Relaxed structures: K6OSe2

Shear strain was applied to K6OSe2 between [1-100] and [0001]. The strain is the decrease of the right angle between them, in hundredths of a radian. Indices refer to the conventional cell of the ordered crystal (P-3m1). Only the atoms relaxed in the strained cells.

K6OSe2 (P-3m1), unstable to distortion according to a learned potential, relaxed in PBEsol (GPAW):
{"group": "P-3m1", "cell": {"a": 7.285, "c": 5.481}, "sites": [["K", "6i", 0.1754, 0.3509, 0.2296], ["O", "1a", 0, 0, 0], ["Se", "2d", "1/3", "2/3", 0.7386]]}

K6OSe2 (P-3m1), unstable to distortion according to a learned potential, relaxed in LAK (VASP):
{"group": "P-3m1", "cell": {"a": 7.345, "c": 5.514}, "sites": [["K", "6i", 0.1762, 0.3525, 0.2305], ["O", "1a", 0, 0, 0], ["Se", "2d", "1/3", "2/3", 0.7379]]}

K6OSe2 (P-3m1), +1.5% shear strain between [1-100] and [0001], relaxed in HSE06 (VASP):
{"group": "C2/m", "cell": {"a": 12.829, "b": 7.406, "c": 5.521, "beta": 90.86}, "sites": [["K", "4i", 0.174, 0, 0.7723], ["K", "8j", 0.0885, 0.263, 0.2296], ["O", "2a", 0, 0, 0], ["Se", "4i", 0.1667, 0.5, 0.7373]]}

K6OSe2 (P-3m1), +1.5% shear strain between [1-100] and [0001], relaxed in PBEsol (GPAW):
{"group": "C2/m", "cell": {"a": 12.619, "b": 7.285, "c": 5.482, "beta": 90.86}, "sites": [["K", "4i", 0.1742, 0, 0.7715], ["K", "8j", 0.0886, 0.2635, 0.2302], ["O", "2a", 0, 0, 0], ["Se", "4i", 0.1667, 0.5, 0.7387]]}

K6OSe2 (P-3m1), +1.5% shear strain between [1-100] and [0001], relaxed in r2SCAN (VASP):
{"group": "C2/m", "cell": {"a": 12.719, "b": 7.343, "c": 5.521, "beta": 90.86}, "sites": [["K", "4i", 0.1744, 0, 0.7708], ["K", "8j", 0.0888, 0.2639, 0.2302], ["O", "2a", 0, 0, 0], ["Se", "4i", 0.1667, 0.5, 0.7382]]}

K6OSe2 (P-3m1), +3% shear strain between [1-100] and [0001], relaxed in HSE06 (VASP):
{"group": "C2/m", "cell": {"a": 12.83, "b": 7.406, "c": 5.521, "beta": 91.72}, "sites": [["K", "4i", 0.1727, 0, 0.7731], ["K", "8j", 0.0895, 0.2634, 0.2301], ["O", "2a", 0, 0, 0], ["Se", "4i", 0.1668, 0.5, 0.7376]]}

K6OSe2 (P-3m1), +3% shear strain between [1-100] and [0001], relaxed in PBEsol (GPAW):
{"group": "C2/m", "cell": {"a": 12.62, "b": 7.285, "c": 5.482, "beta": 91.72}, "sites": [["K", "4i", 0.1729, 0, 0.7725], ["K", "8j", 0.0896, 0.2638, 0.2306], ["O", "2a", 0, 0, 0], ["Se", "4i", 0.1666, 0.5, 0.7389]]}

K6OSe2 (P-3m1), +3% shear strain between [1-100] and [0001], relaxed in r2SCAN (VASP):
{"group": "C2/m", "cell": {"a": 12.72, "b": 7.343, "c": 5.521, "beta": 91.72}, "sites": [["K", "4i", 0.173, 0, 0.7711], ["K", "8j", 0.0898, 0.2642, 0.2303], ["O", "2a", 0, 0, 0], ["Se", "4i", 0.1667, 0.5, 0.7384]]}

K6OSe2 (P-3m1), +4.5% shear strain between [1-100] and [0001], relaxed in HSE06 (VASP):
{"group": "C2/m", "cell": {"a": 12.831, "b": 7.406, "c": 5.522, "beta": 92.58}, "sites": [["K", "4i", 0.1713, 0, 0.7742], ["K", "8j", 0.0905, 0.2636, 0.2305], ["O", "2a", 0, 0, 0], ["Se", "4i", 0.1667, 0.5, 0.7379]]}

K6OSe2 (P-3m1), +4.5% shear strain between [1-100] and [0001], relaxed in PBEsol (GPAW):
{"group": "C2/m", "cell": {"a": 12.622, "b": 7.285, "c": 5.483, "beta": 92.58}, "sites": [["K", "4i", 0.1714, 0, 0.7733], ["K", "8j", 0.0906, 0.2641, 0.231], ["O", "2a", 0, 0, 0], ["Se", "4i", 0.1665, 0.5, 0.7393]]}

K6OSe2 (P-3m1), +4.5% shear strain between [1-100] and [0001], relaxed in r2SCAN (VASP):
{"group": "C2/m", "cell": {"a": 12.721, "b": 7.343, "c": 5.522, "beta": 92.58}, "sites": [["K", "4i", 0.1715, 0, 0.7715], ["K", "8j", 0.0909, 0.2645, 0.2305], ["O", "2a", 0, 0, 0], ["Se", "4i", 0.1667, 0.5, 0.7388]]}

K6OSe2 (P-3m1), +4.5% shear strain between [1-100] and [0001], relaxed in LAK (VASP):
{"group": "C2/m", "cell": {"a": 12.725, "b": 7.345, "c": 5.515, "beta": 92.58}, "sites": [["K", "4i", 0.1719, 0, 0.7701], ["K", "8j", 0.0913, 0.2653, 0.2308], ["O", "2a", 0, 0, 0], ["Se", "4i", 0.1668, 0.5, 0.7385]]}
